Cu4CdHgSn2Te8 (Amm2)

This crystal was modelled from Cu2CdSnTe4 (I-42m) by replacing 50% of the Cd by Hg in an ordered pattern.

Structure relaxed by PBEsol in the program GPAW. Also run on that structure: the hybrid HSE06 (VASP). Relaxed separately: the machine-learned potential PET-MAD-S 1.6+D3(BJ).

Computing times, on virtual CPUs of a shared Intel Xeon server
Method | k-points | One run
PBEsol (GPAW) | 4×4×3 | 2.6 min on 6 CPUs
r2SCAN (VASP) | 4×4×3 | not given
HSE06 (VASP) | 2×2×2 | not given
HSEsol (VASP) | 2×2×2 | not given
PET-MAD-S 1.6+D3(BJ) | n/a | under 1 s on 1 CPU
One run is the wall time to compute the 16-atom cell from scratch, at fixed geometry with those k-points, plus any analysis of its bands, orbitals and charges, which differs between methods.

Spin-orbit coupling is left out of the properties listed below, though the crystal holds Hg and Te.

Property | PBEsol | HSE06 | PET-MAD-S 1.6+D3(BJ)
Band gap (eV) | 0.00 | 0.42 | n/a
Formation energy (eV/atom) | −0.151 | n/a | −0.208
Volume per atom (Å³) | 29.41 | n/a | 29.78
Bulk modulus (GPa) | n/a | n/a | 49

It has no band gap in PBEsol.

At 0 K, PET-MAD-S 1.6+D3(BJ) finds no imaginary vibration at the zone centre.

The crystal is orthorhombic (Amm2). Its primitive cell in POSCAR format:
Cu4CdHgSn2Te8
1.0
-3.0968 3.0968 6.1259
3.0968 -3.0968 6.1259
6.2005 6.2005 0
Cu Hg Cd Sn Te
4 1 1 2 8
Direct
0.9998 0.5003 0.2501
0.5003 0.9998 0.7499
0.5003 0.9998 0.2501
0.9998 0.5003 0.7499
0.0001 0.0001 0
0.4998 0.4998 0.5
0.4996 0.4996 0
0.0005 0.0005 0.5
0.1072 0.6051 0
0.6077 0.1068 0.5
0.144 0.144 0.2511
0.6424 0.6424 0.7503
0.6051 0.1072 0
0.1068 0.6077 0.5
0.6424 0.6424 0.2497
0.144 0.144 0.7489

Cd has 4 Te at 2.80 to 2.81 Å; Cu has 4 Te at 2.55 Å; Sn has 4 Te at 2.80 Å.